Relaxed structures: YC6

One point defect at a time was put into YC6: C vacancy; Y vacancy; C interstitial. The perfect cell has 42 atoms. Its lattice was held, and the atoms relaxed.

A neutral C vacancy in YC6 (P63/mmc), 42-atom cell, relaxed in PBEsol:
41
Lattice="6.4889 3.7464 0 0 -7.4928 0 0 0 -8.7228" pbc="T T T"
C 3.538 -3.87 -8.693
C 0.674 -1.36 -8.71
C 1.371 -0.112 -8.717
C 2.823 -0.09 -8.695
C 3.552 1.156 -8.551
C 2.871 -5.085 -8.23
Y 0.818 -4.774 -7.104
Y 2.092 -1.255 -6.528
Y 4.457 2.495 -6.514
C 0.745 -6.203 -4.361
C 1.462 -4.961 -4.361
C 0.739 -3.711 -4.411
C 3.626 -3.71 -4.386
C 5.074 -3.701 -4.369
C 2.907 -2.458 -4.361
C 5.792 -2.453 -4.402
C 0.747 -1.203 -4.354
C 3.63 -1.205 -4.361
C 5.071 -1.212 -4.381
C 5.79 0.033 -4.404
C 5.066 1.282 -4.361
C 5.791 2.538 -4.361
C 2.906 -4.962 -4.312
C 1.463 -2.461 -4.337
C 1.468 0.043 -4.321
C 2.903 0.039 -4.342
C 3.622 1.284 -4.319
Y 4.356 -2.562 -2.195
Y 6.421 1.361 -2.209
Y 1.946 -5.425 -1.619
C 0.65 -3.803 -0.492
C 5.714 -0.093 -0.171
C 0.626 -6.409 0
C 4.974 -3.843 -0.013
C 1.369 -2.617 -0.029
C 2.826 -2.599 0
C 5.706 -2.615 -0.006
C 3.548 -1.347 0
C 5 -1.347 -0.028
C 4.985 1.141 0
C 5.709 2.396 0

A neutral Y vacancy in YC6 (P63/mmc), 42-atom cell, relaxed in PBEsol:
{"group": "P-62m", "cell": {"a": 7.493, "c": 8.723}, "sites": [["C", "12l", 0.1101, 0.221, 0.2422], ["C", "12l", 0.1109, 0.5556, 0.2491], ["C", "12l", 0.2216, 0.4432, 0.2478], ["Y", "2c", "1/3", "2/3", 0], ["Y", "3g", 0, 0.316, 0.5]]}

A neutral C interstitial in YC6 (P63/mmc), 42-atom cell, relaxed in PBEsol:
43
Lattice="6.4889 3.7464 0 0 -7.4928 0 0 0 -8.7228" pbc="T T T"
C 0.743 -6.104 -8.712
C 1.458 -4.864 -8.702
C 0.731 -3.61 -8.653
C 5.06 -3.608 -8.712
C 1.457 -2.356 -8.69
C 5.781 -2.353 -8.679
C 0.739 -1.107 -8.701
Y 4.437 -4.751 -6.614
Y 2.327 -1.123 -6.484
Y 5.774 -0.737 -6.518
C 3.796 0.645 -6.174
C 3.658 1.084 -4.688
C 1.479 -5.088 -4.48
C 2.91 -5.095 -4.454
C 0.753 -6.324 -4.418
C 5.07 -3.827 -4.352
C 1.477 -2.578 -4.37
C 5.792 -2.567 -4.415
C 0.753 -1.33 -4.38
C 0.758 -3.839 -4.345
C 3.632 -3.849 -4.346
C 2.916 -2.586 -4.348
C 1.463 -0.075 -4.297
C 5.093 1.164 -4.251
C 5.791 2.408 -4.342
C 3.628 -1.337 -4.187
C 5.069 -1.325 -4.211
C 2.898 -0.091 -4.098
C 5.804 -0.079 -4.149
Y 2.024 -6.047 -2.214
Y 4.481 -2.695 -2.178
Y 0.166 -2.406 -2.155
C 5.059 -1.113 -0.161
C 3.617 1.388 -0.164
C 3.616 -1.108 -0.105
C 2.897 0.139 -0.132
C 5.781 0.14 -0.12
C 5.057 1.389 -0.117
C 5.785 2.637 -0.066
C 2.891 -4.865 -0.043
C 3.612 -3.611 -0.002
C 2.895 -2.359 -0.039
C 1.461 0.145 -0.011
